Relaxed structures from a DFT study of interstitial Ni in ZrO2 (Pca21)

They can include metastable forms and reference structures, such as a clean host or a free molecule. Learned potentials proposed many of the starting structures, and made any amorphous part.

A periodic cell (NiO128Zr64, charge -1, atomic moments summing to 0.8 μB), relaxed in r2SCAN:
193
Lattice="0 10.1442 10.1948 0 10.1442 -10.1948 -10.5722 10.1442 0" pbc="T T T"
O -1.227 10.315 -8.973
O -9.154 20.116 -8.978
O -3.848 15.015 -8.921
O -6.498 15.412 -8.926
O -7.215 18.099 -8.383
O -1.893 13 -8.34
Ni -0.389 11.716 -7.795
Zr -5.452 14.052 -7.663
Zr -0.145 8.975 -7.643
Zr -2.92 11.305 -7.633
Zr -8.088 16.411 -7.65
O -1.466 10.283 -6.374
O -4.057 15.032 -6.376
O -6.694 15.401 -6.376
O -9.25 19.933 -6.323
O -5.989 13.028 -5.855
O -0.707 7.936 -5.818
O -3.353 12.334 -5.815
O -8.6 17.344 -5.791
O -3.347 17.405 -5.831
O -5.983 18.096 -5.838
O -8.593 22.479 -5.8
O -0.686 13.167 -5.648
Zr -10.383 21.47 -5.166
Zr -2.487 8.944 -5.083
Zr -5.139 11.347 -5.094
Zr -7.763 14.036 -5.119
Zr -2.473 14.053 -5.087
Zr -10.392 16.401 -5.102
Zr -5.118 16.398 -5.105
Zr -7.742 19.096 -5.109
O -1.211 5.257 -3.826
O -3.866 9.961 -3.824
O -6.495 10.309 -3.848
O -1.226 10.341 -3.838
O -9.136 15.012 -3.81
O -3.874 15.037 -3.811
O -6.503 15.405 -3.815
O -1.23 15.438 -3.809
O -9.144 20.11 -3.82
O -3.86 20.105 -3.834
O -6.5 20.471 -3.831
O -9.137 25.187 -3.814
O -1.932 7.955 -3.268
O -4.588 12.331 -3.266
O -7.191 12.999 -3.345
O -9.865 17.404 -3.271
O -4.576 17.414 -3.285
O -7.216 18.09 -3.251
O -1.945 18.1 -3.288
O -9.847 22.498 -3.269
O -7.21 23.182 -3.264
O -1.968 13.059 -3.227
Zr -0.153 3.881 -2.57
Zr -2.794 6.246 -2.555
Zr -5.438 8.954 -2.562
Zr -0.153 8.979 -2.578
Zr -8.071 11.309 -2.635
Zr -2.799 11.333 -2.561
Zr -0.165 14.031 -2.574
Zr -5.447 19.103 -2.56
Zr -8.105 21.481 -2.572
Zr -5.473 14.028 -2.535
Zr -8.094 16.386 -2.535
Zr -2.811 16.401 -2.549
O -1.43 5.252 -1.274
O -4.06 9.95 -1.28
O -6.702 10.327 -1.308
O -1.42 10.339 -1.285
O -4.087 15.031 -1.27
O -1.435 15.407 -1.268
O -9.355 20.109 -1.283
O -4.062 20.101 -1.284
O -6.708 20.479 -1.288
O -9.36 25.173 -1.274
O -9.391 15.023 -1.248
O -6.753 15.369 -1.248
O -8.617 12.337 -0.912
O -0.749 2.843 -0.803
O -0.709 18.091 -0.757
O -3.344 7.258 -0.73
O -5.986 7.944 -0.744
O -0.705 7.966 -0.732
O -3.351 12.332 -0.726
O -6.011 13.017 -0.71
O -0.7 13.034 -0.729
O -8.642 17.421 -0.734
O -3.36 17.404 -0.726
O -5.994 18.096 -0.725
O -8.63 22.477 -0.724
O -3.354 22.472 -0.726
O -5.994 23.175 -0.729
O -8.626 27.54 -0.721
Zr -10.351 11.319 -0.144
Zr -2.459 3.878 -0.012
Zr -5.115 6.255 -0.011
Zr -7.751 8.967 -0.024
Zr -2.474 8.965 -0.021
Zr -5.13 11.321 -0.013
Zr -2.478 14.03 -0.015
Zr -10.403 16.417 0.002
Zr -5.144 16.385 0.002
Zr -7.774 19.12 -0.029
Zr -2.473 19.091 -0.022
Zr -10.409 21.478 -0.017
Zr -5.134 21.468 -0.034
Zr -7.769 24.181 -0.011
Zr -10.407 26.55 -0.009
Zr -7.828 13.956 0.071
O -6.501 10.314 1.245
O -1.215 5.256 1.268
O -3.858 9.952 1.266
O -1.219 10.338 1.259
O -3.848 15.027 1.272
O -9.103 15.142 1.295
O -6.485 15.394 1.291
O -1.207 15.404 1.27
O -9.146 20.11 1.256
O -3.895 20.072 1.263
O -6.512 20.491 1.26
O -9.14 25.178 1.274
O -9.611 12.63 1.403
O -4.575 7.261 1.81
O -1.934 7.96 1.817
O -4.56 12.329 1.813
O -1.928 13.029 1.81
O -9.865 17.436 1.837
O -4.585 17.395 1.828
O -7.22 18.12 1.802
O -1.925 18.088 1.799
O -9.864 22.48 1.814
O -4.592 22.489 1.797
O -7.223 23.186 1.817
O -9.843 27.557 1.814
O -7.162 13.009 1.86
Zr -2.809 6.268 2.531
Zr -5.454 8.981 2.527
Zr -0.16 8.975 2.532
Zr -2.802 11.33 2.525
Zr -5.434 14.023 2.546
Zr -0.157 14.037 2.531
Zr -2.794 16.402 2.53
Zr -5.458 19.102 2.524
Zr -8.088 21.479 2.524
Zr -0.118 3.985 2.617
Zr -8.198 11.331 2.578
Zr -8.056 16.432 2.552
O -1.405 5.322 3.824
O -4.056 9.954 3.811
O -1.427 10.338 3.806
O -6.678 10.354 3.806
O -4.05 15.03 3.824
O -6.691 15.415 3.833
O -1.418 15.406 3.815
O -9.35 20.112 3.793
O -4.105 20.103 3.832
O -6.716 20.478 3.809
O -9.351 25.157 3.82
O -9.308 15.058 3.855
O -0.71 13.028 4.348
O -6.001 18.085 4.347
O -0.693 7.986 4.389
O -3.348 12.333 4.355
O -5.96 13.056 4.407
O -8.641 17.422 4.373
O -3.352 17.406 4.359
O -8.631 22.478 4.356
Zr -2.487 8.967 5.074
Zr -5.125 11.323 5.074
Zr -7.738 14.049 5.109
Zr -2.476 14.033 5.074
Zr -10.41 16.422 5.109
Zr -5.115 16.394 5.079
Zr -7.762 19.105 5.068
Zr -10.415 21.474 5.059
O -1.224 10.337 6.343
O -9.158 20.087 6.324
O -3.852 15.028 6.37
O -6.49 15.409 6.379
O -4.58 12.33 6.924
O -1.938 13.026 6.889
O -9.86 17.402 6.927
O -4.564 17.406 6.906
O -7.217 18.098 6.908
O -9.87 22.466 6.873
Zr -0.179 8.955 7.599
Zr -2.803 11.335 7.621
Zr -5.438 14.029 7.639
Zr -8.081 16.404 7.647
O -1.422 10.312 8.875
O -4.059 15.023 8.923
O -6.706 15.402 8.921
O -9.323 20.063 8.856

A periodic cell (NiO128Zr64, charge +1, atomic moments summing to 1 μB), relaxed in r2SCAN:
193
Lattice="0 10.1442 10.1948 0 10.1442 -10.1948 -10.5722 10.1442 0" pbc="T T T"
O -1.183 10.39 -8.882
O -3.875 15.039 -8.919
O -6.514 15.428 -8.917
O -9.143 20.153 -8.908
O -1.967 13.068 -8.352
O -7.228 18.119 -8.354
Zr -0.14 8.918 -7.616
Zr -3.018 11.343 -7.645
Zr -5.473 14.075 -7.648
Zr -8.089 16.407 -7.647
Ni -0.59 11.673 -7.427
O -1.471 10.327 -6.362
O -4.066 15.039 -6.369
O -6.707 15.413 -6.368
O -9.308 20.031 -6.311
O -0.672 12.978 -5.899
O -0.711 7.95 -5.813
O -3.397 12.354 -5.829
O -6.006 13.033 -5.833
O -8.63 17.388 -5.807
O -3.351 17.411 -5.82
O -5.986 18.1 -5.821
O -8.609 22.466 -5.807
Zr -2.492 8.954 -5.077
Zr -5.165 11.344 -5.07
Zr -7.77 14.035 -5.104
Zr -2.479 14.035 -5.115
Zr -10.405 16.391 -5.096
Zr -5.12 16.402 -5.095
Zr -7.741 19.09 -5.094
Zr -10.336 21.431 -5.004
O -1.216 5.261 -3.82
O -3.856 9.97 -3.814
O -6.507 10.325 -3.807
O -1.199 10.314 -3.8
O -9.146 15.025 -3.817
O -3.846 15.019 -3.828
O -6.499 15.402 -3.817
O -1.215 15.395 -3.832
O -9.113 20.101 -3.778
O -3.853 20.104 -3.818
O -6.487 20.472 -3.81
O -9.141 25.179 -3.818
O -1.935 7.954 -3.27
O -4.577 12.338 -3.26
O -7.208 13.019 -3.29
O -1.907 13.006 -3.327
O -9.864 17.405 -3.266
O -4.57 17.399 -3.272
O -7.207 18.09 -3.265
O -1.928 18.094 -3.277
O -9.832 22.495 -3.255
O -7.208 23.175 -3.28
Zr -0.164 3.892 -2.553
Zr -2.804 6.254 -2.55
Zr -8.082 11.328 -2.567
Zr -0.159 14.047 -2.55
Zr -8.087 16.397 -2.556
Zr -2.803 16.4 -2.56
Zr -5.436 19.096 -2.552
Zr -5.448 8.958 -2.538
Zr -0.155 8.953 -2.528
Zr -2.799 11.334 -2.547
Zr -5.446 14.04 -2.547
Zr -8.064 21.488 -2.527
O -1.421 5.265 -1.274
O -4.07 9.967 -1.266
O -6.713 10.341 -1.262
O -1.43 10.341 -1.262
O -9.353 15.032 -1.267
O -4.068 15.046 -1.274
O -6.716 15.408 -1.265
O -1.422 15.41 -1.28
O -9.355 20.114 -1.255
O -4.062 20.103 -1.277
O -6.705 20.474 -1.268
O -9.352 25.178 -1.272
O -8.634 12.345 -0.756
O -0.723 2.883 -0.731
O -3.353 7.271 -0.724
O -5.997 7.965 -0.715
O -0.716 7.972 -0.717
O -3.354 12.351 -0.736
O -6 13.04 -0.723
O -0.714 13.034 -0.739
O -8.643 17.426 -0.738
O -3.348 17.423 -0.727
O -5.995 18.108 -0.714
O -0.709 18.108 -0.72
O -8.634 22.482 -0.709
O -3.363 22.477 -0.716
O -6.011 23.169 -0.74
O -8.634 27.556 -0.718
Zr -10.379 11.332 -0.08
Zr -2.491 3.888 -0.009
Zr -5.121 6.261 -0.011
Zr -7.765 8.967 0.009
Zr -2.492 8.976 0.004
Zr -5.126 11.34 -0.002
Zr -7.764 14.037 0.001
Zr -2.483 14.042 -0.002
Zr -10.399 16.432 -0.029
Zr -5.128 16.408 -0.002
Zr -7.779 19.121 -0.003
Zr -2.479 19.095 -0.002
Zr -10.418 21.483 0.002
Zr -5.152 21.465 -0.039
Zr -7.773 24.187 0
Zr -10.404 26.546 -0.012
O -1.24 5.325 1.255
O -3.865 9.972 1.28
O -6.499 10.344 1.286
O -1.222 10.347 1.282
O -3.859 15.041 1.276
O -9.139 15.085 1.271
O -6.502 15.412 1.281
O -1.219 15.422 1.273
O -9.155 20.11 1.284
O -3.906 20.084 1.265
O -6.522 20.494 1.278
O -9.154 25.186 1.276
O -9.794 12.484 1.725
O -4.584 7.273 1.821
O -1.95 7.983 1.841
O -4.571 12.348 1.819
O -7.209 13.029 1.825
O -1.934 13.04 1.819
O -9.872 17.417 1.83
O -4.581 17.41 1.828
O -7.232 18.114 1.819
O -1.929 18.122 1.825
O -9.872 22.488 1.827
O -4.641 22.505 1.787
O -7.241 23.202 1.835
O -9.852 27.559 1.815
Zr -0.147 4.079 2.51
Zr -2.829 6.287 2.539
Zr -5.444 8.978 2.548
Zr -0.165 8.974 2.547
Zr -2.803 11.34 2.547
Zr -5.44 14.04 2.546
Zr -0.165 14.045 2.543
Zr -2.806 16.408 2.544
Zr -5.479 19.098 2.543
Zr -8.099 21.487 2.548
Zr -8.066 11.335 2.568
Zr -8.075 16.427 2.555
O -1.417 5.275 3.82
O -4.063 9.965 3.829
O -6.693 10.341 3.831
O -1.427 10.345 3.832
O -4.065 15.045 3.825
O -9.351 15.057 3.831
O -6.712 15.409 3.83
O -1.426 15.415 3.824
O -9.365 20.113 3.829
O -4.126 20.119 3.838
O -6.735 20.481 3.835
O -9.352 25.173 3.824
O -0.706 7.968 4.383
O -3.351 12.344 4.373
O -5.984 13.037 4.375
O -0.71 13.037 4.372
O -8.641 17.42 4.376
O -3.358 17.426 4.369
O -6.011 18.094 4.363
O -8.645 22.483 4.383
Zr -2.482 8.972 5.09
Zr -5.118 11.334 5.099
Zr -7.755 14.037 5.1
Zr -2.479 14.041 5.091
Zr -10.405 16.432 5.115
Zr -5.125 16.407 5.095
Zr -7.777 19.113 5.098
Zr -10.418 21.481 5.097
O -1.22 10.334 6.383
O -3.859 15.035 6.374
O -6.499 15.408 6.376
O -9.153 20.102 6.374
O -4.572 12.336 6.93
O -1.935 13.031 6.919
O -9.862 17.406 6.933
O -4.577 17.414 6.921
O -7.22 18.101 6.925
O -9.868 22.473 6.935
Zr -0.167 8.961 7.636
Zr -2.803 11.335 7.644
Zr -5.443 14.04 7.641
Zr -8.079 16.405 7.648
O -1.417 10.336 8.937
O -4.066 15.032 8.924
O -6.705 15.41 8.926
O -9.343 20.093 8.914

A periodic cell (NiO128Zr64, charge +3, atomic moments summing to 1 μB), relaxed in r2SCAN:
193
Lattice="0 10.1442 10.1948 0 10.1442 -10.1948 -10.5722 10.1442 0" pbc="T T T"
O -1.122 10.271 -8.874
O -3.855 15.043 -8.922
O -6.491 15.43 -8.912
O -1.935 13.006 -8.398
O -7.178 18.13 -8.374
Zr -0.206 8.89 -7.553
Zr -2.804 11.341 -7.614
Zr -5.442 14.035 -7.649
Zr -8.068 16.399 -7.646
O -4.065 15.034 -6.368
O -6.713 15.406 -6.366
O -9.391 20.143 -6.398
O -6.723 20.408 -6.352
O -1.469 10.307 -6.327
O -8.677 17.434 -5.87
O -0.743 7.918 -5.818
O -3.374 12.33 -5.806
O -5.994 13.029 -5.814
O -0.749 13.019 -5.83
O -3.356 17.416 -5.831
O -5.994 18.073 -5.847
O -8.719 22.519 -5.686
Zr -2.525 8.938 -5.077
Zr -5.135 11.329 -5.086
Zr -7.758 14.024 -5.101
Zr -2.489 14.039 -5.098
Zr -10.408 16.364 -5.09
Zr -5.121 16.394 -5.099
Zr -7.771 19.072 -5.082
Zr -10.484 21.479 -5.061
O -1.215 5.257 -3.812
O -3.876 9.947 -3.817
O -6.514 10.325 -3.764
O -1.235 10.305 -3.805
O -9.15 15.025 -3.824
O -3.876 15.011 -3.809
O -6.503 15.391 -3.825
O -1.232 15.397 -3.812
O -9.155 20.095 -3.837
O -3.863 20.103 -3.815
O -6.501 20.474 -3.82
O -9.158 25.158 -3.815
O -1.928 7.947 -3.26
O -7.207 13.019 -3.262
O -1.914 13.005 -3.301
O -9.842 17.411 -3.296
O -4.572 17.403 -3.272
O -7.202 18.094 -3.292
O -1.937 18.096 -3.27
O -7.196 23.166 -3.305
O -4.569 12.318 -3.241
O -9.889 22.445 -3.221
Zr -0.169 3.89 -2.556
Zr -5.428 8.915 -2.556
Zr -0.14 8.962 -2.551
Zr -8.13 11.309 -2.649
Zr -2.762 11.307 -2.593
Zr -5.431 14.026 -2.57
Zr -8.09 16.42 -2.579
Zr -2.808 16.396 -2.559
Zr -8.083 21.47 -2.559
Zr -2.788 6.25 -2.545
Zr -0.158 14.02 -2.54
Zr -5.428 19.117 -2.544
O -1.409 5.257 -1.268
O -4.019 9.932 -1.283
O -1.396 10.339 -1.265
O -9.341 15.046 -1.281
O -4.063 15.005 -1.257
O -6.657 15.441 -1.299
O -1.413 15.419 -1.268
O -9.329 20.091 -1.276
O -4.06 20.105 -1.261
O -6.697 20.483 -1.271
O -9.342 25.17 -1.273
O -6.834 10.416 -1.166
O -3.25 12.376 -0.782
O -8.655 27.527 -0.787
O -0.661 2.888 -0.719
O -3.345 7.266 -0.731
O -5.994 7.989 -0.727
O -0.677 7.954 -0.732
O -8.614 12.429 -0.738
O -0.672 13.058 -0.7
O -8.61 17.389 -0.724
O -3.338 17.404 -0.726
O -5.977 18.109 -0.721
O -0.712 18.096 -0.731
O -8.608 22.481 -0.73
O -3.348 22.497 -0.743
O -5.981 23.183 -0.72
O -6.031 12.956 -0.641
Zr -2.476 3.891 -0.001
Zr -5.103 6.251 -0.007
Zr -7.79 8.806 0.027
Zr -2.421 8.935 0.001
Zr -4.812 11.346 -0.001
Zr -2.431 14.079 0.012
Zr -7.777 14.267 -0.042
Zr -10.412 16.416 0.012
Zr -5.083 16.431 -0.005
Zr -7.752 19.111 -0.004
Zr -2.468 19.101 0.01
Zr -10.379 21.48 -0.006
Zr -5.11 21.479 0.006
Zr -7.759 24.181 0
Zr -10.413 26.539 -0.025
Zr -10.451 11.335 0.055
Ni -7.36 11.557 0.247
O -8.801 10.281 1.166
O -1.213 5.258 1.28
O -3.74 9.991 1.296
O -1.156 10.336 1.295
O -6.293 10.436 1.254
O -9.131 15.063 1.289
O -3.832 15.052 1.283
O -6.495 15.375 1.276
O -1.184 15.428 1.294
O -9.11 20.113 1.279
O -3.814 20.12 1.294
O -6.477 20.477 1.289
O -9.136 25.223 1.283
O -7.301 12.911 1.611
O -9.758 27.704 1.702
O -4.55 7.294 1.802
O -1.897 7.941 1.812
O -4.465 12.399 1.788
O -1.891 13.038 1.817
O -9.845 17.417 1.826
O -4.566 17.411 1.827
O -7.205 18.097 1.83
O -1.927 18.074 1.839
O -9.827 22.494 1.824
O -4.57 22.483 1.834
O -7.212 23.189 1.831
O -9.899 12.351 1.912
Zr -2.792 6.262 2.546
Zr -5.404 14.038 2.523
Zr -0.139 14.026 2.547
Zr -5.434 19.111 2.55
Zr -0.175 3.899 2.561
Zr -5.402 8.952 2.568
Zr -0.134 8.966 2.55
Zr -2.727 11.353 2.59
Zr -8.088 16.437 2.578
Zr -2.796 16.391 2.559
Zr -8.071 21.477 2.551
Zr -8.095 11.433 2.835
O -1.431 5.264 3.835
O -4.069 9.976 3.833
O -9.349 15.025 3.838
O -4.084 14.992 3.821
O -6.689 15.383 3.817
O -1.423 15.39 3.841
O -9.341 20.101 3.826
O -4.087 20.097 3.844
O -9.34 25.183 3.822
O -1.413 10.322 3.854
O -6.706 20.476 3.854
O -6.144 12.891 4.161
O -0.704 7.952 4.378
O -3.381 12.355 4.377
O -0.722 13.006 4.36
O -8.635 17.395 4.39
O -3.363 17.381 4.375
O -6 18.088 4.372
O -8.639 22.469 4.397
Zr -2.475 8.946 5.115
Zr -5.122 11.321 5.102
Zr -2.477 14.027 5.111
Zr -7.756 14.088 5.122
Zr -10.431 16.401 5.107
Zr -5.124 16.392 5.079
Zr -7.758 19.093 5.093
Zr -10.418 21.459 5.087
O -1.215 10.336 6.401
O -3.858 15.043 6.373
O -6.501 15.396 6.365
O -9.16 20.08 6.357
O -4.57 12.353 6.885
O -1.923 13.029 6.929
O -9.864 17.402 6.923
O -4.571 17.419 6.906
O -7.209 18.097 6.934
O -9.856 22.478 6.926
Zr -2.8 11.322 7.649
Zr -8.093 16.381 7.618
Zr -0.164 8.96 7.662
Zr -5.435 14.029 7.662
O -4.055 15.038 8.924
O -6.701 15.418 8.921
O -9.399 20.148 8.929
O -1.444 10.346 8.965

A periodic cell (NiO128Zr64, charge +2, atomic moments summing to 1.9 μB), relaxed in r2SCAN:
193
Lattice="0 10.1442 10.1948 0 10.1442 -10.1948 -10.5722 10.1442 0" pbc="T T T"
O -1.186 10.321 -8.902
O -3.858 15.045 -8.916
O -6.494 15.424 -8.914
O -1.937 13.029 -8.378
O -7.196 18.113 -8.369
Zr -0.167 8.952 -7.628
Zr -2.803 11.341 -7.634
Zr -5.442 14.04 -7.647
Zr -8.078 16.398 -7.644
O -1.439 10.331 -6.353
O -4.062 15.038 -6.366
O -6.708 15.409 -6.365
O -9.383 20.12 -6.349
O -0.715 7.949 -5.838
O -3.357 12.335 -5.807
O -5.988 13.036 -5.812
O -0.724 13.034 -5.822
O -8.642 17.417 -5.834
O -3.35 17.416 -5.822
O -5.989 18.091 -5.827
O -8.678 22.504 -5.754
Zr -2.492 8.953 -5.101
Zr -5.123 11.334 -5.098
Zr -7.76 14.035 -5.099
Zr -2.484 14.041 -5.101
Zr -10.409 16.398 -5.103
Zr -5.12 16.399 -5.099
Zr -7.766 19.089 -5.074
Zr -10.452 21.491 -5.067
O -1.208 5.265 -3.816
O -3.866 9.958 -3.825
O -6.512 10.337 -3.802
O -1.225 10.325 -3.815
O -9.143 15.034 -3.817
O -3.874 15.014 -3.809
O -6.499 15.401 -3.82
O -1.228 15.406 -3.813
O -9.144 20.113 -3.815
O -3.854 20.108 -3.81
O -6.492 20.481 -3.81
O -9.15 25.172 -3.817
O -1.919 7.959 -3.273
O -7.202 13.027 -3.264
O -1.918 13.018 -3.29
O -9.843 17.427 -3.293
O -4.57 17.407 -3.27
O -7.203 18.107 -3.273
O -1.93 18.102 -3.26
O -7.206 23.18 -3.29
O -4.57 12.324 -3.242
O -9.875 22.471 -3.24
Zr -0.162 3.896 -2.555
Zr -2.791 6.265 -2.552
Zr -5.442 8.946 -2.558
Zr -0.138 8.978 -2.555
Zr -8.125 11.32 -2.638
Zr -2.768 11.315 -2.59
Zr -5.438 14.031 -2.567
Zr -8.094 16.428 -2.574
Zr -2.808 16.401 -2.558
Zr -0.156 14.036 -2.541
Zr -5.427 19.12 -2.542
Zr -8.076 21.483 -2.548
O -1.418 5.271 -1.27
O -4.001 9.921 -1.283
O -1.394 10.351 -1.27
O -4.069 15.008 -1.257
O -9.36 15.081 -1.273
O -6.677 15.432 -1.292
O -1.417 15.425 -1.267
O -9.333 20.104 -1.267
O -4.056 20.11 -1.263
O -6.696 20.487 -1.266
O -9.343 25.183 -1.272
O -6.758 10.381 -1.229
O -3.286 12.361 -0.761
O -8.691 12.482 -0.805
O -8.639 27.547 -0.753
O -0.704 2.894 -0.728
O -3.333 7.26 -0.718
O -5.981 7.978 -0.725
O -0.681 7.97 -0.736
O -0.685 13.058 -0.706
O -8.613 17.403 -0.715
O -3.335 17.404 -0.723
O -5.975 18.114 -0.714
O -0.694 18.117 -0.712
O -8.618 22.488 -0.722
O -3.348 22.494 -0.73
O -5.986 23.187 -0.724
O -6.041 12.963 -0.62
Zr -2.482 3.901 -0.003
Zr -5.106 6.257 -0.004
Zr -7.766 8.864 0.02
Zr -2.424 8.941 -0.003
Zr -10.452 11.347 0.02
Zr -4.844 11.302 0.015
Zr -2.445 14.075 0.008
Zr -7.804 14.256 -0.024
Zr -10.424 16.43 0.013
Zr -5.091 16.429 -0.002
Zr -7.755 19.118 -0.001
Zr -2.475 19.111 0.004
Zr -10.387 21.486 -0.001
Zr -5.114 21.485 0.002
Zr -7.758 24.189 -0.002
Zr -10.409 26.548 -0.011
Ni -7.327 11.663 0.194
O -1.214 5.264 1.282
O -3.766 9.974 1.297
O -9.022 10.076 1.264
O -1.173 10.34 1.293
O -6.392 10.362 1.282
O -3.848 15.043 1.283
O -9.15 15.072 1.292
O -6.507 15.411 1.273
O -1.203 15.424 1.283
O -9.121 20.118 1.28
O -3.84 20.116 1.285
O -6.487 20.487 1.284
O -9.14 25.2 1.279
O -7.278 12.975 1.731
O -4.557 7.288 1.816
O -1.898 7.945 1.812
O -4.506 12.362 1.817
O -1.909 13.041 1.819
O -9.849 17.427 1.829
O -4.565 17.416 1.824
O -7.21 18.114 1.838
O -1.925 18.102 1.835
O -9.842 22.491 1.833
O -4.572 22.487 1.832
O -7.213 23.191 1.83
O -9.815 27.615 1.778
O -9.887 12.349 1.856
Zr -2.795 6.265 2.547
Zr -5.431 14.036 2.528
Zr -0.145 14.037 2.545
Zr -5.436 19.12 2.544
Zr -8.073 21.484 2.547
Zr -0.171 3.898 2.558
Zr -5.415 8.957 2.573
Zr -0.139 8.973 2.553
Zr -2.742 11.354 2.591
Zr -8.088 16.443 2.577
Zr -2.796 16.406 2.553
Zr -8.126 11.353 2.733
O -1.426 5.268 3.833
O -4.064 9.975 3.836
O -1.411 10.326 3.848
O -9.351 15.035 3.835
O -4.076 15.013 3.819
O -6.696 15.397 3.814
O -1.421 15.405 3.832
O -9.337 20.106 3.826
O -4.07 20.104 3.832
O -6.698 20.483 3.836
O -9.345 25.183 3.826
O -6.719 10.303 3.854
O -6.045 12.977 4.28
O -0.702 7.958 4.381
O -3.35 12.343 4.392
O -0.715 13.018 4.355
O -8.633 17.405 4.392
O -3.351 17.396 4.375
O -5.994 18.096 4.371
O -8.629 22.475 4.392
Zr -2.474 8.955 5.114
Zr -5.119 11.333 5.106
Zr -2.475 14.042 5.102
Zr -7.755 14.072 5.106
Zr -10.423 16.405 5.105
Zr -5.118 16.401 5.084
Zr -7.752 19.107 5.087
Zr -10.414 21.471 5.083
O -1.211 10.339 6.392
O -3.855 15.047 6.373
O -6.501 15.409 6.365
O -9.156 20.087 6.361
O -4.569 12.35 6.91
O -1.922 13.04 6.924
O -9.864 17.407 6.933
O -4.573 17.423 6.918
O -7.212 18.109 6.931
O -9.859 22.486 6.898
Zr -2.796 11.338 7.646
Zr -8.089 16.395 7.625
Zr -0.157 8.967 7.659
Zr -5.439 14.04 7.652
O -1.43 10.347 8.945
O -4.06 15.039 8.924
O -6.702 15.423 8.921
O -9.363 20.16 8.929
